Relaxed structures: CoAgAl

In CoAgAl, every Ag atom was replaced by Ni, Cu, Ru or Rh. Each began in the structure of CoAgAl, and the atoms and the lattice relaxed within its symmetry.

CoAgAl (P3m1), spin-polarized, relaxed in PBEsol:
{"group": "P3m1", "cell": {"a": 2.755, "c": 12.937}, "sites": [["Ag", "1a", 0, 0, 0.502], ["Ag", "1c", "2/3", "1/3", 0.3142], ["Al", "1b", "1/3", "2/3", 0.677], ["Al", "1c", "2/3", "1/3", 0.8581], ["Co", "1a", 0, 0, 0.0055], ["Co", "1b", "1/3", "2/3", 0.1432]]}

CoAgAl (P3m1), spin-polarized, relaxed in r2SCAN:
{"group": "P3m1", "cell": {"a": 2.776, "c": 13.045}, "sites": [["Ag", "1a", 0, 0, 0.5036], ["Ag", "1c", "2/3", "1/3", 0.3151], ["Al", "1b", "1/3", "2/3", 0.6782], ["Al", "1c", "2/3", "1/3", 0.8559], ["Co", "1a", 0, 0, 0.0055], ["Co", "1b", "1/3", "2/3", 0.1418]]}

CoAgAl (P3m1), spin-polarized, relaxed in HSE06 (doubtful):
{"group": "P3m1", "cell": {"a": 2.839, "c": 13.147}, "sites": [["Ag", "1a", 0, 0, 0.506], ["Ag", "1c", "2/3", "1/3", 0.3199], ["Al", "1b", "1/3", "2/3", 0.6766], ["Al", "1c", "2/3", "1/3", 0.8519], ["Co", "1a", 0, 0, 0.0027], ["Co", "1b", "1/3", "2/3", 0.1431]]}

CoNiAl (P3m1), spin-polarized, relaxed in PBEsol:
{"group": "P3m1", "cell": {"a": 2.602, "c": 12.042}, "sites": [["Al", "1b", "1/3", "2/3", 0.6503], ["Al", "1c", "2/3", "1/3", 0.8488], ["Co", "1a", 0, 0, 0.0112], ["Co", "1b", "1/3", "2/3", 0.1684], ["Ni", "1a", 0, 0, 0.4926], ["Ni", "1c", "2/3", "1/3", 0.3287]]}

CoNiAl (P3m1), spin-polarized, relaxed in r2SCAN (doubtful):
{"group": "P3m1", "cell": {"a": 2.618, "c": 12.118}, "sites": [["Al", "1b", "1/3", "2/3", 0.6501], ["Al", "1c", "2/3", "1/3", 0.8461], ["Co", "1a", 0, 0, 0.0115], ["Co", "1b", "1/3", "2/3", 0.1693], ["Ni", "1a", 0, 0, 0.4931], ["Ni", "1c", "2/3", "1/3", 0.3301]]}

CoCuAl (P3m1), spin-polarized, relaxed in PBEsol:
{"group": "P3m1", "cell": {"a": 2.63, "c": 12.282}, "sites": [["Al", "1b", "1/3", "2/3", 0.657], ["Al", "1c", "2/3", "1/3", 0.8522], ["Co", "1a", 0, 0, 0.012], ["Co", "1b", "1/3", "2/3", 0.1627], ["Cu", "1a", 0, 0, 0.4898], ["Cu", "1c", "2/3", "1/3", 0.3264]]}

CoCuAl (P3m1), spin-polarized, relaxed in r2SCAN:
{"group": "P3m1", "cell": {"a": 2.645, "c": 12.329}, "sites": [["Al", "1b", "1/3", "2/3", 0.657], ["Al", "1c", "2/3", "1/3", 0.8488], ["Co", "1a", 0, 0, 0.0116], ["Co", "1b", "1/3", "2/3", 0.1633], ["Cu", "1a", 0, 0, 0.4912], ["Cu", "1c", "2/3", "1/3", 0.3282]]}

CoCuAl (P3m1), spin-polarized, relaxed in HSE06 (doubtful):
{"group": "P3m1", "cell": {"a": 2.694, "c": 12.581}, "sites": [["Al", "1b", "1/3", "2/3", 0.6574], ["Al", "1c", "2/3", "1/3", 0.8491], ["Co", "1a", 0, 0, 0.005], ["Co", "1b", "1/3", "2/3", 0.1649], ["Cu", "1a", 0, 0, 0.4934], ["Cu", "1c", "2/3", "1/3", 0.3302]]}

CoRuAl (P3m1), spin-polarized, relaxed in HSE06 (doubtful):
{"group": "P3m1", "cell": {"a": 2.744, "c": 12.535}, "sites": [["Al", "1b", "1/3", "2/3", 0.658], ["Al", "1c", "2/3", "1/3", 0.8472], ["Co", "1a", 0, 0, 0.0076], ["Co", "1b", "1/3", "2/3", 0.1599], ["Ru", "1a", 0, 0, 0.4961], ["Ru", "1c", "2/3", "1/3", 0.3312]]}

CoRhAl (P3m1), spin-polarized, relaxed in PBEsol:
{"group": "P3m1", "cell": {"a": 2.693, "c": 12.374}, "sites": [["Al", "1b", "1/3", "2/3", 0.6616], ["Al", "1c", "2/3", "1/3", 0.852], ["Co", "1a", 0, 0, 0.0064], ["Co", "1b", "1/3", "2/3", 0.1564], ["Rh", "1a", 0, 0, 0.5029], ["Rh", "1c", "2/3", "1/3", 0.3207]]}

CoRhAl (P3m1), spin-polarized, relaxed in r2SCAN (doubtful):
{"group": "P3m1", "cell": {"a": 2.715, "c": 12.479}, "sites": [["Al", "1b", "1/3", "2/3", 0.6608], ["Al", "1c", "2/3", "1/3", 0.8481], ["Co", "1a", 0, 0, 0.0052], ["Co", "1b", "1/3", "2/3", 0.1588], ["Rh", "1a", 0, 0, 0.5051], ["Rh", "1c", "2/3", "1/3", 0.322]]}

CoRhAl (P3m1), spin-polarized, relaxed in HSE06 (doubtful):
{"group": "P3m1", "cell": {"a": 2.735, "c": 12.574}, "sites": [["Al", "1b", "1/3", "2/3", 0.6571], ["Al", "1c", "2/3", "1/3", 0.8468], ["Co", "1a", 0, 0, 0.0026], ["Co", "1b", "1/3", "2/3", 0.1631], ["Rh", "1a", 0, 0, 0.5064], ["Rh", "1c", "2/3", "1/3", 0.3241]]}

CoRuAl (P3m1), held on the lattice of CoAgAl, spin-polarized, relaxed in PBEsol:
{"group": "P3m1", "cell": {"a": 2.755, "c": 12.937}, "sites": [["Al", "1b", "1/3", "2/3", 0.6554], ["Al", "1c", "2/3", "1/3", 0.8566], ["Co", "1a", 0, 0, 0.0126], ["Co", "1b", "1/3", "2/3", 0.1593], ["Ru", "1a", 0, 0, 0.4895], ["Ru", "1c", "2/3", "1/3", 0.3267]]}

CoRuAl (P3m1), held on the lattice of CoAgAl, spin-polarized, relaxed in r2SCAN (doubtful):
{"group": "P3m1", "cell": {"a": 2.776, "c": 13.047}, "sites": [["Al", "1b", "1/3", "2/3", 0.6552], ["Al", "1c", "2/3", "1/3", 0.8517], ["Co", "1a", 0, 0, 0.0088], ["Co", "1b", "1/3", "2/3", 0.162], ["Ru", "1a", 0, 0, 0.4922], ["Ru", "1c", "2/3", "1/3", 0.3301]]}
